Relaxed structures: SnS

In SnS, one S atom in 12 (4-fold site) was replaced by N, P or Cl. All runs used one cell of 24 atoms, in which the atoms and the lattice relaxed.

SnS (Amm2), relaxed in rVV10:
{"group": "Amm2", "cell": {"a": 3.985, "b": 9.636, "c": 8.497}, "sites": [["S", "2b", 0.5, 0, 0.2208], ["S", "4d", 0, 0.2045, 0.5473], ["Sn", "2a", 0, 0, 0.0079], ["Sn", "4e", 0.5, 0.2133, 0.7511]]}

N substituting for S (4-fold site) in SnS (Amm2), 1 in 12, relaxed in r2SCAN+rVV10:
{"group": "Imm2", "cell": {"a": 9.321, "b": 15.268, "c": 8.473}, "sites": [["N", "2a", 0, 0, 0.1557], ["S", "2b", 0, 0.5, 0.2209], ["S", "4d", 0, 0.2501, 0.2089], ["S", "8e", 0.1998, 0.1254, 0.5537], ["S", "8e", 0.2052, 0.3764, 0.5603], ["Sn", "4c", 0.2155, 0, 0.7558], ["Sn", "4c", 0.2166, 0, 0.2569], ["Sn", "4d", 0, 0.1169, 0.9985], ["Sn", "4d", 0, 0.377, 0.9976], ["Sn", "8e", 0.2161, 0.2505, 0.7584]]}

N substituting for S (4-fold site) in SnS (Amm2), 1 in 12, relaxed in rVV10:
{"group": "Imm2", "cell": {"a": 9.566, "b": 15.611, "c": 8.58}, "sites": [["N", "2a", 0, 0, 0.8418], ["S", "2b", 0, 0.5, 0.7778], ["S", "4d", 0, 0.2504, 0.7879], ["S", "8e", 0.1994, 0.1249, 0.4497], ["S", "8e", 0.2047, 0.3764, 0.4404], ["Sn", "4c", 0.2151, 0, 0.741], ["Sn", "4c", 0.2169, 0, 0.2454], ["Sn", "4d", 0, 0.1176, 0.9985], ["Sn", "4d", 0, 0.3767, 0.9997], ["Sn", "8e", 0.2169, 0.2504, 0.2433]]}

P substituting for S (4-fold site) in SnS (Amm2), 1 in 12, relaxed in r2SCAN+rVV10:
{"group": "Imm2", "cell": {"a": 9.459, "b": 15.472, "c": 8.328}, "sites": [["P", "2a", 0, 0, 0.7834], ["S", "2b", 0, 0.5, 0.7855], ["S", "4d", 0, 0.2506, 0.7849], ["S", "8e", 0.2023, 0.3731, 0.4523], ["S", "8e", 0.2053, 0.1244, 0.4493], ["Sn", "4c", 0.216, 0, 0.2439], ["Sn", "4c", 0.2228, 0.5, 0.2473], ["Sn", "4d", 0, 0.1229, 0.9958], ["Sn", "4d", 0, 0.3751, 0.002], ["Sn", "8e", 0.2166, 0.2489, 0.2438]]}

P substituting for S (4-fold site) in SnS (Amm2), 1 in 12, relaxed in rVV10:
{"group": "Imm2", "cell": {"a": 9.689, "b": 15.794, "c": 8.478}, "sites": [["P", "2a", 0, 0, 0.2205], ["S", "2b", 0, 0.5, 0.2196], ["S", "4d", 0, 0.2506, 0.2202], ["S", "8e", 0.2019, 0.373, 0.5454], ["S", "8e", 0.2047, 0.1243, 0.5474], ["Sn", "4c", 0.2158, 0, 0.7532], ["Sn", "4c", 0.2229, 0.5, 0.7504], ["Sn", "4d", 0, 0.1236, 0.0097], ["Sn", "4d", 0, 0.375, 0.0044], ["Sn", "8e", 0.2164, 0.2488, 0.7537]]}

Cl substituting for S (4-fold site) in SnS (Amm2), 1 in 12, relaxed in r2SCAN+rVV10:
{"group": "Imm2", "cell": {"a": 9.448, "b": 15.707, "c": 8.278}, "sites": [["Cl", "2a", 0, 0, 0.7666], ["S", "2b", 0, 0.5, 0.7812], ["S", "4d", 0, 0.2501, 0.779], ["S", "8e", 0.2056, 0.1255, 0.4532], ["S", "8e", 0.2066, 0.3763, 0.4493], ["Sn", "4c", 0.1959, 0.5, 0.2454], ["Sn", "4c", 0.2123, 0, 0.2482], ["Sn", "4d", 0, 0.1346, 0.0076], ["Sn", "4d", 0, 0.3744, 0.9936], ["Sn", "8e", 0.2111, 0.2506, 0.2483]]}

Cl substituting for S (4-fold site) in SnS (Amm2), 1 in 12, relaxed in rVV10:
{"group": "Imm2", "cell": {"a": 9.671, "b": 16.01, "c": 8.428}, "sites": [["Cl", "2a", 0, 0, 0.2373], ["S", "2b", 0, 0.5, 0.2248], ["S", "4d", 0, 0.2502, 0.2261], ["S", "8e", 0.2051, 0.1252, 0.5442], ["S", "8e", 0.2065, 0.3762, 0.547], ["Sn", "4c", 0.1961, 0.5, 0.7507], ["Sn", "4c", 0.212, 0, 0.7497], ["Sn", "4d", 0, 0.1339, 0], ["Sn", "4d", 0, 0.3747, 0.0123], ["Sn", "8e", 0.2106, 0.2503, 0.7493]]}
